Trigonal Hf3AuZn2 from first principles

This crystal was built from Mn3AuZn2 (P-3m1; itself made from MnZn by substitution) by replacing Mn by Hf.

How was it computed?
The geometry is from PBEsol (GPAW, 550 eV cutoff) under symmetry constraints. Single-point runs followed with LAK (VASP). Values from the machine-learned potential SevenNet-l3i5 follow a separate relaxation.

Computing times, on virtual CPUs of a shared server
Method | k-points | One run
PBEsol (GPAW) | 10×10×7 | 2.3 min on 8 CPUs
LAK (VASP) | 10×10×7 | not given
SevenNet-l3i5 | n/a | under 1 s on 1 CPU
One run is the wall time to compute the 6-atom cell from scratch, at fixed geometry with those k-points, plus any analysis of its bands, orbitals and charges, which differs between methods.

A machine-learned potential finds that this structure, once disturbed, distorts and gains at least 18 meV per atom. The density of states is a broadened average over interpolated bands, and can be 20% or more from the value at the Fermi level itself.

Where are the atoms?
The crystal is trigonal (P-3m1). Its primitive cell in POSCAR format:
Hf3AuZn2
1.0
4.6707 0 0
-2.3354 4.045 0
0 0 5.7331
Hf Zn Au
3 2 1
Direct
0 0 0
0.6667 0.3333 0.3252
0.3333 0.6667 0.6748
0.6667 0.3333 0.8323
0.3333 0.6667 0.1677
0 0 0.5

What is known of its stability?
At 0 K, SevenNet-l3i5 finds it unstable, with imaginary vibration at the zone centre (down to 25i cm⁻¹).

What does the calculation predict?
Property | PBEsol | SevenNet-l3i5 | LAK
Formation energy (eV/atom) | −0.258 | −0.279 | n/a
Volume per atom (Å³) | 18.05 | 18.88 | n/a
Density of states at E_F (states/eV per atom) | 0.95 | n/a | 0.86

It has no band gap in PBEsol, and the states at the Fermi level are mainly Hf d.